Relaxed structures: Nb2WCN2

One point defect at a time was put into Nb2WCN2: N vacancy (next to 3 Nb and 3 W); Nb vacancy (next to 6 N); Nb vacancy (next to 3 C and 3 N). The perfect cell has 24 atoms. Its lattice was held, and the atoms relaxed.

A neutral N vacancy (next to 3 Nb and 3 W) in Nb2WCN2 (P3m1), 24-atom cell, relaxed in PBE (VASP):
{"group": "P3m1", "cell": {"a": 5.898, "c": 8.637}, "sites": [["C", "1a", 0, 0, 0.6557], ["C", "3d", 0.0023, 0.5011, 0.6582], ["N", "1a", 0, 0, 0.0022], ["N", "3d", 0.0007, 0.5003, 0.3383], ["N", "3d", 0.0011, 0.5006, 0.0032], ["Nb", "1c", "2/3", "1/3", 0.1687], ["Nb", "1c", "2/3", "1/3", 0.8338], ["Nb", "3d", 0.1657, 0.3314, 0.1658], ["Nb", "3d", 0.1659, 0.3317, 0.8319], ["W", "1c", "2/3", "1/3", 0.5005], ["W", "3d", 0.1665, 0.3329, 0.5027]]}

A neutral Nb vacancy (next to 6 N) in Nb2WCN2 (P3m1), 24-atom cell, relaxed in PBE (VASP):
{"group": "P3m1", "cell": {"a": 5.898, "c": 8.637}, "sites": [["C", "1a", 0, 0, 0.656], ["C", "3d", 0.5017, 0.0035, 0.6575], ["N", "1a", 0, 0, 0.0067], ["N", "1a", 0, 0, 0.3324], ["N", "3d", 0.0129, 0.5065, 0.3424], ["N", "3d", 0.018, 0.509, 0.9997], ["Nb", "1c", "2/3", "1/3", 0.8485], ["Nb", "3d", 0.168, 0.336, 0.8324], ["Nb", "3d", 0.1716, 0.3432, 0.1659], ["W", "1c", "2/3", "1/3", 0.4916], ["W", "3d", 0.1681, 0.3363, 0.5012]]}
